Orthorhombic Ta2Nb2FePt from first principles

Ta2Nb2FePt was derived from TaNbNi (Fmmm) by replacing Ni by Fe, then making a 2 + 2 superlattice of Fe and Pt (100) planes ({001} on the underlying tetragonal axes).

The geometry is from r2SCAN (our DFT code, 500 eV cutoff) under symmetry constraints. Values from the hybrid HSE06 (our DFT code) and PBEsol (our DFT code) follow a separate relaxation.

Computing times, on virtual CPUs of a shared AMD EPYC server
Method | k-points | One run
r2SCAN (our DFT code) | 5×5×3 | 88 s on 2 CPUs
r2SCAN (VASP) | 5×5×3 | not given
PBEsol (our DFT code) | 5×5×3 | 68 s on 1 CPU
TASK (VASP) | 5×5×3 | not given
r2SCAN (our DFT code, second run) | 5×5×3 | 75 s on 2 CPUs
HISS+SOC (our DFT code) | 5×5×3 | 14 min on 16 CPUs
HSE06 (our DFT code) | 5×5×3 | 2.1 min on 12 CPUs
One run is the wall time to compute the 24-atom cell from scratch, at fixed geometry with those k-points, plus any analysis of its bands, orbitals and charges, which differs between methods.

The properties listed below are for a state with no moment on Fe. HSE06 tends to make a metal's bands too wide and its moments too large, so a GGA is often nearer to measurement. The density of states is a broadened average over interpolated bands, and can be 20% or more from the value at the Fermi level itself.

Property | r2SCAN | HSE06 | PBEsol
Formation energy (eV/atom) | −0.189 | −0.071 | −0.267
Volume per atom (Å³) | 16.58 | 16.47 | 16.27
Bulk modulus (GPa) | n/a | n/a | 231
Density of states within 0.4 eV of E_F (states/eV per atom) | 0.96 | 0.66 | 1.04
Shear modulus (GPa) | n/a | n/a | 66
Debye temperature from elasticity (K) | n/a | n/a | 291

It has no band gap in r2SCAN, and the states at the Fermi level are mainly Nb d, Ta d and Fe d. It has none in HISS+SOC or HSE06 either. The machine-learned potential SevenNet-0 disagrees on the shear modulus, giving 38 GPa.

At 0 K, PBEsol finds no imaginary vibration at the zone centre.

data_Ta2Nb2FePt
_symmetry_space_group_name_H-M 'Cmmm'
_symmetry_Int_Tables_number 65
_cell_length_a 8.671
_cell_length_b 8.917
_cell_length_c 10.293
_cell_angle_alpha 90
_cell_angle_beta 90
_cell_angle_gamma 90
loop_
_atom_site_label
_atom_site_fract_x
_atom_site_fract_y
_atom_site_fract_z
Pt1 0.25 0.25 0.1298
Fe1 0.25 0.25 0.3791
Nb1 0.3427 0 0.2616
Nb2 0.1641 0 0.5
Nb3 0.1519 0 0
Ta1 0 0.158 0.2618
Ta2 0 0.3368 0.5
Ta3 0 0.3467 0